Relaxed structures: SiO2

In SiO2, every Si atom was replaced by Ti, Ge or Sn. Each began in the structure of SiO2, and the atoms and the lattice relaxed within its symmetry.

TiO2 (P6422), relaxed in PBEsol (GPAW):
{"group": "P6_422", "cell": {"a": 5.715, "c": 6.279}, "sites": [["O", "6j", 0.2124, 0.4249, 0.5], ["Ti", "3c", 0, 0.5, "1/3"]]}
